Crystal record: Ti3VSi4 (Pmmm)

The starting structure is that of TiSi (Pmm2), with 1/4 of the Ti replaced by V in one ordered arrangement.

How was it computed?
Structure relaxed by PBEsol in the program VASP. Relaxed separately: the machine-learned potential MACE-MPA-0, r2SCAN+rVV10 (VASP) and PW91 (Quantum ESPRESSO).

Computing times, on virtual CPUs of a shared server
Method | k-points | One run
PBEsol (VASP) | 10×5×9 | not given
PW91 (Quantum ESPRESSO) | 10×5×9 | 2.3 min on 8 CPUs
r2SCAN+rVV10 (VASP) | 10×5×9 | not given
MACE-MPA-0 | n/a | under 1 s on 1 CPU
One run is the wall time to compute the 8-atom cell from scratch, at fixed geometry with those k-points, plus any analysis of its bands, orbitals and charges, which differs between methods.

The density of states is a broadened average over interpolated bands, and can be 20% or more from the value at the Fermi level itself.

Where are the atoms?
data_Ti3VSi4
_symmetry_space_group_name_H-M 'Pmmm'
_symmetry_Int_Tables_number 47
_cell_length_a 3.503
_cell_length_b 4.179
_cell_length_c 7.522
_cell_angle_alpha 90
_cell_angle_beta 90
_cell_angle_gamma 90
loop_
_atom_site_label
_atom_site_fract_x
_atom_site_fract_y
_atom_site_fract_z
Si1 0 0 0.2539
Si2 0.5 0.5 0.2554
Ti1 0.5 0 0.5
Ti2 0.5 0 0
Ti3 0 0.5 0
V1 0 0.5 0.5

What does the calculation predict?
Formation energy (eV/atom): PBEsol gives −0.553, MACE-MPA-0 gives −0.468, r2SCAN+rVV10 gives −0.489
Volume per atom (Å³): PBEsol gives 13.76, MACE-MPA-0 gives 14.05, r2SCAN+rVV10 gives 13.93, PW91 gives 14.27
Bulk modulus (GPa): MACE-MPA-0 gives 138
Density of states at E_F (states/eV per atom): PBEsol gives 0.62, r2SCAN+rVV10 gives 0.58, PW91 gives 0.64
Highest phonon at Γ (cm⁻¹): MACE-MPA-0 gives 379

It has no band gap in PBEsol, and the states at the Fermi level are mainly Ti d and V d.

What is known of its stability?
At 0 K, local-orbital PBE in the program SIESTA finds no imaginary vibration at the zone centre, though MACE-MPA-0 finds it unstable, with imaginary vibration in a supercell of 32 atoms (down to 119i cm⁻¹).